Relaxed structures: Ag2CdSnS2Se2

In Ag2CdSnS2Se2, one Se atom in 8 was replaced by P, Br or I. All runs used one cell of 32 atoms, in which the atoms and the lattice relaxed.

Ag2CdSnS2Se2 (C2), relaxed in PBEsol:
{"group": "C2", "cell": {"a": 13.242, "b": 5.819, "c": 5.856, "beta": 115.86}, "sites": [["Ag", "4c", 0.2499, 0.4971, 0.7179], ["Cd", "2a", 0, 0.4977, 0], ["S", "4c", 0.1205, 0.2445, 0.3759], ["Se", "4c", 0.1311, 0.7592, 0.8721], ["Sn", "2b", 0, 0.0085, 0.5]]}

P substituting for Se in Ag2CdSnS2Se2 (C2), 1 in 8, relaxed in r2SCAN:
32
Lattice="-2.5454 5.8089 5.2456 -2.5559 -5.8259 5.2593 13.5014 0.0118 0.1316" pbc="T T T"
Ag 2.682 -0.003 1.529
S 0.636 1.413 1.995
S 7.428 -1.488 2.079
Sn -1.269 0.032 2.624
Sn 5.481 -2.866 2.703
Sn 5.511 2.875 2.79
S 3.578 -1.503 3.338
S 10.295 1.374 3.394
Ag 1.567 -2.941 3.798
Ag 1.565 2.92 3.812
Ag 8.115 0.122 3.907
Se -0.468 -1.397 4.581
Se -0.509 4.427 4.566
Se 6.3 -4.285 4.651
P 6.271 1.473 4.686
Cd 4.216 -5.811 5.322
Cd -2.539 -2.933 5.254
Cd 4.282 0.044 5.296
Cd 10.928 2.89 5.362
Se 2.148 -4.3 6.009
Se 8.879 -1.391 6.038
Se 2.135 1.51 5.998
Se 8.862 4.421 6.054
Ag 6.782 2.801 6.642
Ag 0.124 -0.029 6.807
Ag 6.838 -2.881 6.9
S -1.927 1.393 7.224
S 4.781 -1.507 7.295
Sn 9.662 0.046 7.995
S 1.042 -1.512 8.604
S 7.768 1.444 8.61
Ag 5.784 -0.047 9.073

P substituting for Se in Ag2CdSnS2Se2 (C2), 1 in 8, relaxed in PBEsol:
32
Lattice="-2.5305 5.7686 5.2161 -2.543 -5.7892 5.2329 13.2722 0.014 0.0555" pbc="T T T"
Ag 2.635 -0.003 1.489
S 7.315 -1.465 2.015
S 0.661 1.418 1.977
Sn 5.365 -2.844 2.648
Sn -1.26 0.042 2.604
Sn 5.412 2.855 2.742
S 3.456 -1.475 3.289
S 10.06 1.382 3.302
Ag 1.51 -2.913 3.766
Ag 7.975 0.092 3.83
Ag 1.515 2.895 3.78
Se 6.185 -4.268 4.602
Se -0.464 -1.394 4.569
P 6.178 1.456 4.64
Se -0.499 4.379 4.557
Cd -2.523 -2.915 5.226
Cd 4.191 0.05 5.224
Cd 10.71 2.868 5.258
Se 2.055 -4.278 5.925
Se 8.67 -1.398 5.919
Se 2.042 1.481 5.91
Se 8.648 4.375 5.933
Ag 6.635 2.787 6.583
Ag 0.084 -0.029 6.742
Ag 6.685 -2.869 6.791
S 4.695 -1.482 7.21
S -1.897 1.396 7.185
Sn 9.455 0.047 7.88
S 0.94 -1.495 8.519
S 7.545 1.436 8.503
Ag 5.622 -0.048 8.988
Cd 1.578 -0.009 10.467

Br substituting for Se in Ag2CdSnS2Se2 (C2), 1 in 8, relaxed in r2SCAN:
32
Lattice="-2.5569 5.8325 5.2798 -2.5451 -5.8976 5.3575 13.5299 -0.0128 0.1439" pbc="T T T"
Ag 2.713 0.008 1.466
S 7.349 -1.449 1.996
S 0.648 1.378 2.04
Sn 5.505 -2.876 2.715
Sn 5.424 2.899 2.747
Sn 12.252 0.012 2.796
S 3.606 -1.474 3.333
S 10.317 1.365 3.417
Ag 1.58 -2.93 3.765
Ag 1.549 2.986 3.78
Ag 8.551 -0.372 3.903
Se -0.469 -1.411 4.606
Se -0.543 4.434 4.579
Se 6.287 -4.306 4.676
Br 6.338 1.228 5.05
Cd -2.459 -3.007 5.405
Cd 10.923 2.869 5.413
Cd 4.067 -0.231 5.515
Se 2.111 -4.318 5.971
Se 2.169 1.558 5.998
Se 8.873 4.44 6.1
Se 8.947 -1.545 6.215
Ag 0.125 0.03 6.789
Ag 6.843 -3.028 6.969
S -1.957 1.396 7.267
Ag 6.923 3.071 7.272
S 4.847 -1.599 7.463
Sn -3.822 -0.001 7.973
S 0.977 -1.465 8.621
S 7.816 1.34 8.839
Ag 5.749 -0.064 9.225
Cd 1.609 -0.001 10.595

Br substituting for Se in Ag2CdSnS2Se2 (C2), 1 in 8, relaxed in PBEsol:
32
Lattice="-2.5473 5.8115 5.2632 -2.5487 -5.8747 5.3325 13.2641 0.0015 0.0235" pbc="T T T"
Ag 2.628 0 1.438
S 7.222 -1.446 1.936
S 0.649 1.388 2.018
Sn 5.364 -2.872 2.656
Sn 11.985 0.027 2.67
S 3.448 -1.47 3.268
S 10.049 1.396 3.296
Ag 1.505 -2.931 3.769
Ag 8.35 -0.323 3.8
Ag 1.479 2.952 3.752
Se 6.133 -4.319 4.626
Se -0.477 -1.422 4.607
Se -0.536 4.408 4.574
Br 6.165 1.282 4.888
Cd 10.682 2.868 5.284
Cd -2.477 -2.989 5.374
Cd 3.938 -0.197 5.397
Se 1.986 -4.333 5.912
Se 2.03 1.536 5.915
Se 8.637 4.427 5.941
Se 8.683 -1.521 6.054
Ag 0.067 0.009 6.739
Ag 6.659 -3.006 6.832
Ag 6.76 3.072 7.121
S -1.926 1.406 7.245
S 4.753 -1.533 7.329
Sn -3.811 0.011 7.941
Sn 2.782 -2.933 7.985
S 0.838 -1.465 8.557
S 7.545 1.365 8.688
Ag 5.55 -0.044 9.11
Cd 1.482 -0.02 10.516

I substituting for Se in Ag2CdSnS2Se2 (C2), 1 in 8, relaxed in r2SCAN:
32
Lattice="-2.5664 5.8579 5.2988 -2.5335 -5.9044 5.3662 13.5594 -0.0366 0.1605" pbc="T T T"
Ag 2.736 -0.005 1.465
S 7.379 -1.464 2.011
S 0.695 1.391 2.07
Sn 5.531 -2.891 2.724
Sn -1.247 0.05 2.66
S 3.617 -1.497 3.332
S 10.359 1.351 3.427
Ag 1.572 -2.94 3.74
Ag 1.544 3.019 3.823
Ag 8.656 -0.454 3.932
Se -0.452 -1.402 4.613
Se -0.563 4.45 4.603
Se 6.33 -4.313 4.689
I 6.456 1.263 5.073
Cd -2.42 -3.02 5.433
Cd 10.919 2.867 5.431
Cd 4.021 -0.276 5.539
Se 2.128 -4.346 5.928
Se 2.173 1.569 6.023
Se 8.902 4.47 6.151
Se 8.998 -1.604 6.271
Ag 0.101 0.062 6.79
Ag 6.838 -3.041 7.005
S -1.987 1.417 7.265
Ag 6.985 3.111 7.397
S 4.822 -1.631 7.493
Sn -3.826 0.004 7.999
Sn 2.797 -2.985 8.073
S 0.951 -1.401 8.65
S 7.841 1.313 8.919
Ag 5.748 -0.094 9.246
Cd 1.652 0.014 10.641

I substituting for Se in Ag2CdSnS2Se2 (C2), 1 in 8, relaxed in PBEsol:
32
Lattice="-2.5591 5.838 5.2863 -2.5423 -5.8788 5.3397 13.2964 -0.0191 0.0324" pbc="T T T"
Ag 2.647 -0.007 1.437
S 7.254 -1.462 1.953
S 0.691 1.402 2.046
Sn 5.384 -2.887 2.664
Sn -1.25 0.048 2.658
S 3.455 -1.486 3.268
S 10.094 1.384 3.302
Ag 1.493 -2.936 3.746
Ag 8.446 -0.389 3.825
Ag 1.469 2.982 3.792
Se 6.181 -4.327 4.636
Se -0.467 -1.416 4.619
Se -0.558 4.423 4.603
I 6.281 1.337 4.898
Cd 10.677 2.87 5.297
Cd -2.453 -2.999 5.398
Cd 3.9 -0.233 5.419
Se 2.006 -4.375 5.859
Se 2.032 1.546 5.939
Se 8.663 4.459 5.991
Se 8.727 -1.567 6.103
Ag 0.044 0.04 6.744
Ag 6.654 -3.018 6.857
S -1.956 1.43 7.245
Ag 6.814 3.108 7.231
S 4.73 -1.563 7.358
Sn 2.683 -2.9 7.926
Sn -3.817 0.019 7.97
S 0.8 -1.393 8.604
S 7.568 1.344 8.758
Ag 5.552 -0.067 9.127
Cd 1.537 -0.004 10.571
